Relaxed structures: Fe4Co

Films of Fe4Co with (100) faces were cut to different thicknesses. Each has the bulk's composition, and bare surfaces. Indices refer to the conventional cell of the ordered crystal (C2/m). On the cubic axes of the simpler crystal in which Fe and Co aren't told apart, (100) is of the type {211}. The in-plane lattice was held at the bulk's, and all atoms relaxed.

Fe4Co (C2/m), relaxed in PBEsol (VASP) (doubtful):
{"group": "C2/m", "cell": {"a": 7.975, "b": 2.404, "c": 5.892, "beta": 119.44}, "sites": [["Co", "2c", 0, 0, 0.5], ["Fe", "4i", 0.0994, 0.5, 0.9005], ["Fe", "4i", 0.1983, 0, 0.2965]]}

The (100) surface of Fe4Co (C2/m), 3.5 Å film, relaxed in PBEsol (VASP) (doubtful):
5
Lattice="5.8928 0 0 0 2.4043 0 0 0 15.754" pbc="T T F"
Fe 2.96 1.202 6.637
Fe 1.063 0 7.209
Co 4.907 1.202 7.877
Fe 2.859 0 8.545
Fe 0.962 1.202 9.117

The (100) surface of Fe4Co (C2/m), 6.9 Å film, relaxed in PBEsol (VASP) (doubtful):
10
Lattice="5.8928 0 0 0 2.4043 0 0 0 19.2263" pbc="T T F"
Fe 2.821 1.202 6.615
Fe 0.979 0 7.313
Co 4.887 1.202 7.813
Fe 2.951 0 8.545
Fe 0.991 1.202 9.325
Fe 4.892 0 9.901
Fe 2.932 1.202 10.681
Co 0.996 0 11.414
Fe 4.904 1.202 11.913
Fe 3.062 0 12.612

The (100) surface of Fe4Co (C2/m), 10.4 Å film, relaxed in PBEsol (VASP) (doubtful):
15
Lattice="5.8928 0 0 0 2.4043 0 0 0 22.6987" pbc="T T F"
Fe 2.872 1.202 6.613
Fe 1.005 0 7.271
Co 4.895 1.202 7.849
Fe 2.929 0 8.569
Fe 0.987 1.202 9.26
Fe 4.896 0 9.942
Fe 2.945 1.202 10.684
Co 0.976 0 11.349
Fe 4.899 1.202 12.014
Fe 2.949 0 12.757
Fe 0.965 1.202 13.439
Fe 4.915 0 14.13
Co 2.95 1.202 14.85
Fe 0.946 0 15.428
Fe 4.972 1.202 16.086
